Relaxed structures: CoPt2Ni2

In CoPt2Ni2, every Co atom was replaced by Fe or Pd. Each began in the structure of CoPt2Ni2, and the atoms and the lattice relaxed within its symmetry.

PdPt2Ni2 (Imm2), held on the lattice of CoPt2Ni2, spin-polarized, relaxed in PBEsol (VASP):
{"group": "Imm2", "cell": {"a": 2.636, "b": 3.601, "c": 13.156}, "sites": [["Ni", "2a", 0, 0, 0.4032], ["Ni", "2a", 0, 0, 0.9965], ["Pd", "2a", 0, 0, 0.8103], ["Pt", "2a", 0, 0, 0.2012], ["Pt", "2a", 0, 0, 0.5888]]}
